Crystal record: Rh2GeAs (Pmc21)

The starting structure is a calculated one from the Open Quantum Materials Database.

Structure relaxed by r2SCAN in our DFT code. Relaxed separately: the hybrid HSE06 (our DFT code), PBEsol (our DFT code) and the machine-learned potential MACE-MPA-0.

Computing times, on virtual CPUs of a shared AMD EPYC server
Method | k-points | One run
r2SCAN (our DFT code) | 10×6×6 | 2.1 min on 1 CPU
r2SCAN (VASP) | 10×6×6 | not given
PBEsol (our DFT code) | 10×6×6 | 69 s on 1 CPU
r2SCAN+SOC (our DFT code) | 10×6×6 | 2.5 min on 2 CPUs
TM (VASP) | 10×6×6 | not given
HSE06 (our DFT code) | 8×5×5 | 91 s on 4 CPUs
HSE12 (our DFT code) | 8×5×5 | 90 s on 4 CPUs
MACE-MPA-0 | n/a | under 1 s on 1 CPU
One run is the wall time to compute the 8-atom cell from scratch, at fixed geometry with those k-points, plus any analysis of its bands, orbitals and charges, which differs between methods.

HSE06 tends to make a metal's bands too wide and its moments too large, so a GGA is often nearer to measurement. The density of states is a broadened average over interpolated bands, and can be 20% or more from the value at the Fermi level itself.

data_Rh2GeAs
_symmetry_space_group_name_H-M 'Pmc21'
_symmetry_Int_Tables_number 26
_cell_length_a 3.577
_cell_length_b 6.172
_cell_length_c 5.555
_cell_angle_alpha 90
_cell_angle_beta 90
_cell_angle_gamma 90
loop_
_atom_site_label
_atom_site_fract_x
_atom_site_fract_y
_atom_site_fract_z
Ge1 0 0.6652 0.1934
As1 0.5 0.1716 0.3088
Rh1 0 0.0485 0.9974
Rh2 0.5 0.5495 0.4978

Formation energy (eV/atom): r2SCAN gives −0.602, HSE06 gives −0.800, PBEsol gives −0.601, MACE-MPA-0 gives −0.536
Volume per atom (Å³): r2SCAN gives 15.33, HSE06 gives 15.06, PBEsol gives 15.07, MACE-MPA-0 gives 15.76
Bulk modulus (GPa): MACE-MPA-0 gives 155
Density of states at E_F (states/eV per atom): r2SCAN gives 0.17, HSE06 gives 0.12, PBEsol gives 0.19
Highest phonon at Γ (cm⁻¹): PBEsol gives 284, MACE-MPA-0 gives 239

It has no band gap in r2SCAN. It has none in HSE06 or HSE12 either.

At 0 K, PBEsol finds no imaginary vibration at the zone centre.